Relaxed structures: Lu3HfPd4

A uniaxial stress strained Lu3HfPd4 along [001]. Positive strain is tensile. Indices refer to the conventional cell of the ordered crystal (Cm). The atoms and the rest of the lattice relaxed, so that the only stress is the imposed one.

Lu3HfPd4 (Cm), -0.8% uniaxial strain along [001], relaxed in r2SCAN:
{"group": "Cm", "cell": {"a": 7.056, "b": 9.038, "c": 5.33, "beta": 108.9}, "sites": [["Hf", "2a", 0.193, 0.5, 0.2733], ["Lu", "2a", 0.1941, 0, 0.2768], ["Lu", "4b", 0.0559, 0.2454, 0.7218], ["Pd", "2a", 0.3176, 0.5, 0.8151], ["Pd", "2a", 0.3482, 0, 0.8381], ["Pd", "4b", 0.4176, 0.2529, 0.1765]]}

Lu3HfPd4 (Cm), -0.8% uniaxial strain along [001], relaxed in PBEsol:
{"group": "Cm", "cell": {"a": 6.976, "b": 8.958, "c": 5.303, "beta": 108.7}, "sites": [["Hf", "2a", 0.1929, 0.5, 0.2762], ["Lu", "2a", 0.195, 0, 0.278], ["Lu", "4b", 0.0556, 0.2434, 0.7198], ["Pd", "2a", 0.3151, 0.5, 0.8176], ["Pd", "2a", 0.3512, 0, 0.8382], ["Pd", "4b", 0.4173, 0.2529, 0.1752]]}

Lu3HfPd4 (Cm), +0.8% uniaxial strain along [001], relaxed in r2SCAN:
{"group": "Cm", "cell": {"a": 7.046, "b": 8.972, "c": 5.416, "beta": 109.53}, "sites": [["Hf", "2a", 0.1939, 0.5, 0.2734], ["Lu", "2a", 0.1956, 0, 0.2771], ["Lu", "4b", 0.0544, 0.2445, 0.7214], ["Pd", "2a", 0.3156, 0.5, 0.8144], ["Pd", "2a", 0.3482, 0, 0.8383], ["Pd", "4b", 0.419, 0.2529, 0.177]]}

Lu3HfPd4 (Cm), +0.8% uniaxial strain along [001], relaxed in PBEsol:
{"group": "Cm", "cell": {"a": 6.96, "b": 8.902, "c": 5.389, "beta": 109.37}, "sites": [["Hf", "2a", 0.1941, 0.5, 0.2761], ["Lu", "2a", 0.1968, 0, 0.2784], ["Lu", "4b", 0.0538, 0.2425, 0.7194], ["Pd", "2a", 0.3129, 0.5, 0.8168], ["Pd", "2a", 0.351, 0, 0.8385], ["Pd", "4b", 0.4189, 0.2529, 0.1756]]}

Lu3HfPd4 (Cm), +1.6% uniaxial strain along [001], relaxed in r2SCAN:
{"group": "Cm", "cell": {"a": 7.04, "b": 8.939, "c": 5.459, "beta": 109.81}, "sites": [["Hf", "2a", 0.1943, 0.5, 0.2735], ["Lu", "2a", 0.1963, 0, 0.2772], ["Lu", "4b", 0.0537, 0.244, 0.7211], ["Pd", "2a", 0.3146, 0.5, 0.8141], ["Pd", "2a", 0.3483, 0, 0.8384], ["Pd", "4b", 0.4195, 0.2529, 0.1773]]}

Lu3HfPd4 (Cm), +1.6% uniaxial strain along [001], relaxed in PBEsol:
{"group": "Cm", "cell": {"a": 6.952, "b": 8.874, "c": 5.431, "beta": 109.68}, "sites": [["Hf", "2a", 0.1946, 0.5, 0.2761], ["Lu", "2a", 0.1976, 0, 0.2787], ["Lu", "4b", 0.053, 0.2421, 0.7192], ["Pd", "2a", 0.3119, 0.5, 0.8165], ["Pd", "2a", 0.351, 0, 0.8387], ["Pd", "4b", 0.4195, 0.2529, 0.1759]]}

Lu3HfPd4 (Cm), +1.6% uniaxial strain along [001], relaxed in HSE06:
{"group": "Cm", "cell": {"a": 7.004, "b": 9.131, "c": 5.458, "beta": 109.72}, "sites": [["Hf", "2a", 0.1942, 0.5, 0.2698], ["Lu", "2a", 0.1951, 0, 0.2761], ["Lu", "4b", 0.054, 0.2455, 0.7228], ["Pd", "2a", 0.3165, 0.5, 0.8144], ["Pd", "2a", 0.3469, 0, 0.841], ["Pd", "4b", 0.4196, 0.2527, 0.1765]]}

Lu3HfPd4 (Cm), +1.6% uniaxial strain along [001], other dimensions held, relaxed in r2SCAN:
{"group": "Cm", "cell": {"a": 7.063, "b": 9.007, "c": 5.459, "beta": 109.5}, "sites": [["Hf", "2a", 0.1939, 0.5, 0.2724], ["Lu", "2a", 0.1955, 0, 0.2766], ["Lu", "4b", 0.0544, 0.2446, 0.7217], ["Pd", "2a", 0.3154, 0.5, 0.8141], ["Pd", "2a", 0.3486, 0, 0.8396], ["Pd", "4b", 0.4189, 0.253, 0.1769]]}

Lu3HfPd4 (Cm), +1.6% uniaxial strain along [001], other dimensions held, relaxed in PBEsol:
{"group": "Cm", "cell": {"a": 6.98, "b": 8.93, "c": 5.431, "beta": 109.32}, "sites": [["Hf", "2a", 0.194, 0.5, 0.275], ["Lu", "2a", 0.1966, 0, 0.2781], ["Lu", "4b", 0.0538, 0.2427, 0.7197], ["Pd", "2a", 0.3129, 0.5, 0.8165], ["Pd", "2a", 0.3512, 0, 0.8398], ["Pd", "4b", 0.4188, 0.253, 0.1756]]}
